Trigonal K4PbP2 from first principles

This crystal was modelled from K4CdP2 (R-3m) by replacing Cd by Pb.

We optimised the atoms and lattice with plane-wave PBEsol, keeping the symmetry. For comparison we relaxed it with the machine-learned potential PET-OMat-S.

Computing times, on virtual CPUs of a shared Intel Xeon (Granite Rapids) server
Method | k-points | One run
PBEsol | 8×8×8 | 92 s on 1 CPU
r2SCAN+SOC | 8×8×8 | 2 min on 8 CPUs
HSEsol | 4×4×4 | 2.2 min on 4 CPUs
PET-OMat-S | n/a | under 1 s on 1 CPU
One run is the wall time to compute the 7-atom cell from scratch, at fixed geometry with those k-points, plus any analysis of its bands, orbitals and charges, which differs between methods.

A machine-learned potential finds that this structure, once disturbed, distorts and gains at least 151 meV per atom. The density of states is a broadened average over interpolated bands, and can be 20% or more from the value at the Fermi level itself. The formation energy's elemental references include orthorhombic P.

Formation energy (eV/atom): PBEsol gives −0.103, PET-OMat-S gives −0.129
Volume per atom (Å³): PBEsol gives 37.00, PET-OMat-S gives 39.15
Bulk modulus (GPa): PBEsol gives 15, PET-OMat-S gives 14
Density of states at E_F (states/eV per atom): PBEsol gives 0.94
Shear modulus (GPa): PBEsol gives 8, PET-OMat-S gives 8
Debye temperature from elasticity (K): PBEsol gives 167, PET-OMat-S gives 174
Highest phonon at Γ (cm⁻¹): PBEsol gives 225, PET-OMat-S gives 230

It has no band gap in PBEsol.

At 0 K, PBEsol finds it unstable, with imaginary vibration at the zone centre (down to 120i cm⁻¹).

The crystal is trigonal, R-3m (No. 166, hexagonal axes), with a = 5.598 Å, c = 28.632 Å. Its sites are P 6c (0, 0, 0.4077); K 6c (0, 0, 0.1032), 6c (0, 0, 0.2920); Pb 3b (0, 0, 1/2).